Relaxed structures: CsBrCl6

In CsBrCl6, every Cl atom was replaced by F or I. Each began in the structure of CsBrCl6, and the atoms and the lattice relaxed within its symmetry.

CsBrCl6 (C2/m), unstable to distortion according to a learned potential, relaxed in OFR2 (VASP):
{"group": "C2/m", "cell": {"a": 8.372, "b": 11.071, "c": 5.742, "beta": 106.12}, "sites": [["Br", "2d", 0, 0.5, 0.5], ["Cl", "4i", 0.2372, 0, 0.5893], ["Cl", "8j", 0.1729, 0.3003, 0.8662], ["Cs", "2a", 0, 0, 0]]}

CsBrI6 (C2/m), unstable to distortion according to a learned potential, relaxed in PBEsol (GPAW):
{"group": "C2/m", "cell": {"a": 9.247, "b": 11.508, "c": 7.375, "beta": 110.42}, "sites": [["Br", "2d", 0, 0.5, 0.5], ["Cs", "2a", 0, 0, 0], ["I", "4i", 0.1564, 0, 0.5306], ["I", "8j", 0.1566, 0.3136, 0.8432]]}
